Relaxed structures: AlP

Biaxial strain was applied to AlP in the (110) plane. Positive strain is tensile. The atoms and the rest of the lattice relaxed, so that the only stress is the imposed one.

AlP (F-43m), -1% biaxial strain in the (110) plane, relaxed in PBE (VASP):
{"group": "Imm2", "cell": {"a": 3.854, "b": 3.918, "c": 5.45}, "sites": [["Al", "2a", 0, 0, 0.0012], ["P", "2b", 0, 0.5, 0.2488]]}

AlP (F-43m), -2% biaxial strain in the (110) plane, relaxed in PBE (VASP):
{"group": "Imm2", "cell": {"a": 3.815, "b": 3.945, "c": 5.395}, "sites": [["Al", "2a", 0, 0, 0.0027], ["P", "2b", 0, 0.5, 0.2473]]}

AlP (F-43m), -3% biaxial strain in the (110) plane, relaxed in PBE (VASP):
{"group": "Imm2", "cell": {"a": 3.776, "b": 3.974, "c": 5.34}, "sites": [["Al", "2a", 0, 0, 0.9957], ["P", "2b", 0, 0.5, 0.7543]]}

AlP (F-43m), -3% biaxial strain in the (110) plane, other dimensions held, relaxed in PBE (VASP):
{"group": "Imm2", "cell": {"a": 3.776, "b": 3.893, "c": 5.34}, "sites": [["Al", "2a", 0, 0, 0.9973], ["P", "2b", 0, 0.5, 0.7527]]}
